ScRhSn (Pnma)

This crystal was derived from ScRhSi (Pnma) by replacing Si by Sn.

How was it computed?
We optimised the atoms and lattice with plane-wave r2SCAN in our DFT code, keeping the symmetry. For comparison we relaxed it with the hybrid HSE06 (our DFT code), PBEsol (our DFT code) and the machine-learned potential MACE-MPA-0.

Computing times, on virtual CPUs of a shared AMD EPYC server
Method | k-points | One run
r2SCAN (our DFT code) | 5×7×4 | 92 s on 1 CPU
r2SCAN (VASP) | 5×7×4 | not given
PBEsol (our DFT code) | 5×7×4 | 41 s on 1 CPU
v2-sregTM (VASP) | 5×7×4 | not given
r2SCAN+SOC (our DFT code) | 5×7×4 | 1.8 min on 2 CPUs
HSE06 (our DFT code) | 5×7×4 | 72 s on 8 CPUs
MACE-MPA-0 | n/a | under 1 s on 1 CPU
PBEsol+DMFT (w2dynamics) | 8×6×4 | not given
One run is the wall time to compute the 12-atom cell from scratch, at fixed geometry with those k-points, plus any analysis of its bands, orbitals and charges, which differs between methods. DMFT's k-points and times are for primitive cells, which can have fewer atoms, and one run covers its bands and all the iterations of its loop.

HSE06 tends to make a metal's bands too wide and its moments too large, so a GGA is often nearer to measurement. The density of states is a broadened average over interpolated bands, and can be 20% or more from the value at the Fermi level itself.

Where are the atoms?
data_ScRhSn
_symmetry_space_group_name_H-M 'Pnma'
_symmetry_Int_Tables_number 62
_cell_length_a 6.824
_cell_length_b 4.484
_cell_length_c 7.606
_cell_angle_alpha 90
_cell_angle_beta 90
_cell_angle_gamma 90
loop_
_atom_site_label
_atom_site_fract_x
_atom_site_fract_y
_atom_site_fract_z
Sn1 0.266 0.25 0.105
Sc1 0.0023 0.75 0.22
Rh1 0.153 0.25 0.4405

What is known of its stability?
At 0 K, PBEsol finds no imaginary vibration at the zone centre.

What does the calculation predict?
Formation energy (eV/atom): r2SCAN gives −0.864, HSE06 gives −0.987, PBEsol gives −0.831, MACE-MPA-0 gives −0.808
Volume per atom (Å³): r2SCAN gives 19.40, HSE06 gives 19.25, PBEsol gives 18.90, MACE-MPA-0 gives 19.72
Bulk modulus (GPa): PBEsol gives 114, MACE-MPA-0 gives 107
Density of states within 0.4 eV of E_F (states/eV per atom): r2SCAN gives 0.47, HSE06 gives 0.30, PBEsol gives 0.52
Shear modulus (GPa): PBEsol gives 37, MACE-MPA-0 gives 29
Debye temperature from elasticity (K): PBEsol gives 274, MACE-MPA-0 gives 245

It has no band gap in r2SCAN, and the states at the Fermi level are mainly Sc d and Rh d. It has none in HSE06 either. Dynamical mean-field theory (PBEsol+DMFT in w2dynamics; U = 4.5 eV and J = 0.67 eV on Rh d) describes the paramagnet at 600 K. Such results depend on U and J. The paramagnet is a Fermi liquid. It has a mass enhancement of 1.0 and no large unscreened d moment.